Relaxed structures: Al5PSb4

Hydrostatic pressure was applied to Al5PSb4. The atoms and the lattice relaxed at each pressure.

Al5PSb4 (R3m), relaxed in vdW-DF2 (VASP):
{"group": "R3m", "cell": {"a": 4.393, "c": 53.743}, "sites": [["Al", "3a", 0, 0, 0.0043], ["Al", "3a", 0, 0, 0.2], ["Al", "3a", 0, 0, 0.3954], ["Al", "3a", 0, 0, 0.6022], ["Al", "3a", 0, 0, 0.7977], ["P", "3a", 0, 0, 0.3504], ["Sb", "3a", 0, 0, 0.1489], ["Sb", "3a", 0, 0, 0.5511], ["Sb", "3a", 0, 0, 0.7467], ["Sb", "3a", 0, 0, 0.9533]]}

Al5PSb4 (R3m), relaxed in LAK (VASP):
{"group": "R3m", "cell": {"a": 4.325, "c": 53.033}, "sites": [["Al", "3a", 0, 0, 0.2024], ["Al", "3a", 0, 0, 0.3978], ["Al", "3a", 0, 0, 0.6046], ["Al", "3a", 0, 0, 0.8002], ["Al", "3a", 0, 0, 0.9955], ["P", "3a", 0, 0, 0.6497], ["Sb", "3a", 0, 0, 0.0465], ["Sb", "3a", 0, 0, 0.2533], ["Sb", "3a", 0, 0, 0.4488], ["Sb", "3a", 0, 0, 0.8512]]}

Al5PSb4 (R3m), relaxed in LDA (SIESTA):
{"group": "R3m", "cell": {"a": 4.243, "c": 51.967}, "sites": [["Al", "3a", 0, 0, 0.0044], ["Al", "3a", 0, 0, 0.2], ["Al", "3a", 0, 0, 0.3954], ["Al", "3a", 0, 0, 0.6022], ["Al", "3a", 0, 0, 0.7977], ["P", "3a", 0, 0, 0.3498], ["Sb", "3a", 0, 0, 0.149], ["Sb", "3a", 0, 0, 0.5512], ["Sb", "3a", 0, 0, 0.7468], ["Sb", "3a", 0, 0, 0.9534]]}

Al5PSb4 (R3m), at 1.5 GPa, relaxed in r2SCAN (VASP):
{"group": "R3m", "cell": {"a": 4.24, "c": 52.003}, "sites": [["Al", "3a", 0, 0, 0.0045], ["Al", "3a", 0, 0, 0.1999], ["Al", "3a", 0, 0, 0.3952], ["Al", "3a", 0, 0, 0.6022], ["Al", "3a", 0, 0, 0.7977], ["P", "3a", 0, 0, 0.3498], ["Sb", "3a", 0, 0, 0.149], ["Sb", "3a", 0, 0, 0.5513], ["Sb", "3a", 0, 0, 0.7468], ["Sb", "3a", 0, 0, 0.9535]]}

Al5PSb4 (R3m), at 1.5 GPa, relaxed in PBEsol (VASP):
{"group": "R3m", "cell": {"a": 4.23, "c": 51.858}, "sites": [["Al", "3a", 0, 0, 0.2024], ["Al", "3a", 0, 0, 0.3977], ["Al", "3a", 0, 0, 0.6049], ["Al", "3a", 0, 0, 0.8001], ["Al", "3a", 0, 0, 0.9954], ["P", "3a", 0, 0, 0.6504], ["Sb", "3a", 0, 0, 0.0464], ["Sb", "3a", 0, 0, 0.2533], ["Sb", "3a", 0, 0, 0.4487], ["Sb", "3a", 0, 0, 0.851]]}

Al5PSb4 (R3m), at 1.5 GPa, relaxed in vdW-DF2 (VASP):
{"group": "R3m", "cell": {"a": 4.346, "c": 53.217}, "sites": [["Al", "3a", 0, 0, 0.0043], ["Al", "3a", 0, 0, 0.2], ["Al", "3a", 0, 0, 0.3953], ["Al", "3a", 0, 0, 0.6022], ["Al", "3a", 0, 0, 0.7977], ["P", "3a", 0, 0, 0.3502], ["Sb", "3a", 0, 0, 0.1489], ["Sb", "3a", 0, 0, 0.5512], ["Sb", "3a", 0, 0, 0.7467], ["Sb", "3a", 0, 0, 0.9534]]}

Al5PSb4 (R3m), at 1.5 GPa, relaxed in LAK (VASP):
{"group": "R3m", "cell": {"a": 4.288, "c": 52.613}, "sites": [["Al", "3a", 0, 0, 0.0045], ["Al", "3a", 0, 0, 0.1999], ["Al", "3a", 0, 0, 0.3953], ["Al", "3a", 0, 0, 0.6022], ["Al", "3a", 0, 0, 0.7975], ["P", "3a", 0, 0, 0.3502], ["Sb", "3a", 0, 0, 0.1489], ["Sb", "3a", 0, 0, 0.5512], ["Sb", "3a", 0, 0, 0.7467], ["Sb", "3a", 0, 0, 0.9535]]}

Al5PSb4 (R3m), at 1.5 GPa, relaxed in LDA (SIESTA):
{"group": "R3m", "cell": {"a": 4.209, "c": 51.575}, "sites": [["Al", "3a", 0, 0, 0.0045], ["Al", "3a", 0, 0, 0.1999], ["Al", "3a", 0, 0, 0.3953], ["Al", "3a", 0, 0, 0.6022], ["Al", "3a", 0, 0, 0.7977], ["P", "3a", 0, 0, 0.3497], ["Sb", "3a", 0, 0, 0.149], ["Sb", "3a", 0, 0, 0.5513], ["Sb", "3a", 0, 0, 0.7468], ["Sb", "3a", 0, 0, 0.9535]]}

Al5PSb4 (R3m), at 3 GPa, relaxed in r2SCAN (VASP):
{"group": "R3m", "cell": {"a": 4.208, "c": 51.649}, "sites": [["Al", "3a", 0, 0, 0.0045], ["Al", "3a", 0, 0, 0.1999], ["Al", "3a", 0, 0, 0.3952], ["Al", "3a", 0, 0, 0.6022], ["Al", "3a", 0, 0, 0.7976], ["P", "3a", 0, 0, 0.3497], ["Sb", "3a", 0, 0, 0.1491], ["Sb", "3a", 0, 0, 0.5513], ["Sb", "3a", 0, 0, 0.7468], ["Sb", "3a", 0, 0, 0.9536]]}

Al5PSb4 (R3m), at 3 GPa, relaxed in PBEsol (VASP):
{"group": "R3m", "cell": {"a": 4.197, "c": 51.492}, "sites": [["Al", "3a", 0, 0, 0.0047], ["Al", "3a", 0, 0, 0.1999], ["Al", "3a", 0, 0, 0.3951], ["Al", "3a", 0, 0, 0.6023], ["Al", "3a", 0, 0, 0.7976], ["P", "3a", 0, 0, 0.3495], ["Sb", "3a", 0, 0, 0.1491], ["Sb", "3a", 0, 0, 0.5514], ["Sb", "3a", 0, 0, 0.7467], ["Sb", "3a", 0, 0, 0.9537]]}

Al5PSb4 (R3m), at 3 GPa, relaxed in vdW-DF2 (VASP):
{"group": "R3m", "cell": {"a": 4.306, "c": 52.762}, "sites": [["Al", "3a", 0, 0, 0.0044], ["Al", "3a", 0, 0, 0.2], ["Al", "3a", 0, 0, 0.3953], ["Al", "3a", 0, 0, 0.6022], ["Al", "3a", 0, 0, 0.7977], ["P", "3a", 0, 0, 0.3501], ["Sb", "3a", 0, 0, 0.149], ["Sb", "3a", 0, 0, 0.5512], ["Sb", "3a", 0, 0, 0.7468], ["Sb", "3a", 0, 0, 0.9534]]}

Al5PSb4 (R3m), at 3 GPa, relaxed in LAK (VASP):
{"group": "R3m", "cell": {"a": 4.255, "c": 52.241}, "sites": [["Al", "3a", 0, 0, 0.2025], ["Al", "3a", 0, 0, 0.3978], ["Al", "3a", 0, 0, 0.6048], ["Al", "3a", 0, 0, 0.8002], ["Al", "3a", 0, 0, 0.9954], ["P", "3a", 0, 0, 0.65], ["Sb", "3a", 0, 0, 0.0464], ["Sb", "3a", 0, 0, 0.2533], ["Sb", "3a", 0, 0, 0.4487], ["Sb", "3a", 0, 0, 0.8511]]}

Al5PSb4 (R3m), at 3 GPa, relaxed in LDA (SIESTA):
{"group": "R3m", "cell": {"a": 4.179, "c": 51.221}, "sites": [["Al", "3a", 0, 0, 0.0046], ["Al", "3a", 0, 0, 0.1999], ["Al", "3a", 0, 0, 0.3952], ["Al", "3a", 0, 0, 0.6022], ["Al", "3a", 0, 0, 0.7977], ["P", "3a", 0, 0, 0.3496], ["Sb", "3a", 0, 0, 0.1491], ["Sb", "3a", 0, 0, 0.5513], ["Sb", "3a", 0, 0, 0.7468], ["Sb", "3a", 0, 0, 0.9536]]}

Al5PSb4 (R3m), at 4.5 GPa, relaxed in r2SCAN (VASP):
{"group": "R3m", "cell": {"a": 4.18, "c": 51.327}, "sites": [["Al", "3a", 0, 0, 0.0046], ["Al", "3a", 0, 0, 0.1999], ["Al", "3a", 0, 0, 0.3951], ["Al", "3a", 0, 0, 0.6022], ["Al", "3a", 0, 0, 0.7976], ["P", "3a", 0, 0, 0.3496], ["Sb", "3a", 0, 0, 0.1491], ["Sb", "3a", 0, 0, 0.5514], ["Sb", "3a", 0, 0, 0.7468], ["Sb", "3a", 0, 0, 0.9537]]}

Al5PSb4 (R3m), at 4.5 GPa, relaxed in PBEsol (VASP):
{"group": "R3m", "cell": {"a": 4.168, "c": 51.16}, "sites": [["Al", "3a", 0, 0, 0.0048], ["Al", "3a", 0, 0, 0.1999], ["Al", "3a", 0, 0, 0.395], ["Al", "3a", 0, 0, 0.6023], ["Al", "3a", 0, 0, 0.7975], ["P", "3a", 0, 0, 0.3493], ["Sb", "3a", 0, 0, 0.1491], ["Sb", "3a", 0, 0, 0.5515], ["Sb", "3a", 0, 0, 0.7467], ["Sb", "3a", 0, 0, 0.9538]]}

Al5PSb4 (R3m), at 4.5 GPa, relaxed in vdW-DF2 (VASP):
{"group": "R3m", "cell": {"a": 4.27, "c": 52.359}, "sites": [["Al", "3a", 0, 0, 0.2024], ["Al", "3a", 0, 0, 0.3978], ["Al", "3a", 0, 0, 0.6048], ["Al", "3a", 0, 0, 0.8], ["Al", "3a", 0, 0, 0.9955], ["P", "3a", 0, 0, 0.6501], ["Sb", "3a", 0, 0, 0.0465], ["Sb", "3a", 0, 0, 0.2532], ["Sb", "3a", 0, 0, 0.4487], ["Sb", "3a", 0, 0, 0.851]]}

Al5PSb4 (R3m), at 4.5 GPa, relaxed in LAK (VASP):
{"group": "R3m", "cell": {"a": 4.225, "c": 51.893}, "sites": [["Al", "3a", 0, 0, 0.2025], ["Al", "3a", 0, 0, 0.3977], ["Al", "3a", 0, 0, 0.6049], ["Al", "3a", 0, 0, 0.8002], ["Al", "3a", 0, 0, 0.9953], ["P", "3a", 0, 0, 0.6501], ["Sb", "3a", 0, 0, 0.0463], ["Sb", "3a", 0, 0, 0.2533], ["Sb", "3a", 0, 0, 0.4487], ["Sb", "3a", 0, 0, 0.8511]]}

Al5PSb4 (R3m), at 4.5 GPa, relaxed in LDA (SIESTA):
{"group": "R3m", "cell": {"a": 4.15, "c": 50.896}, "sites": [["Al", "3a", 0, 0, 0.0047], ["Al", "3a", 0, 0, 0.1999], ["Al", "3a", 0, 0, 0.3952], ["Al", "3a", 0, 0, 0.6022], ["Al", "3a", 0, 0, 0.7976], ["P", "3a", 0, 0, 0.3494], ["Sb", "3a", 0, 0, 0.1491], ["Sb", "3a", 0, 0, 0.5514], ["Sb", "3a", 0, 0, 0.7468], ["Sb", "3a", 0, 0, 0.9537]]}
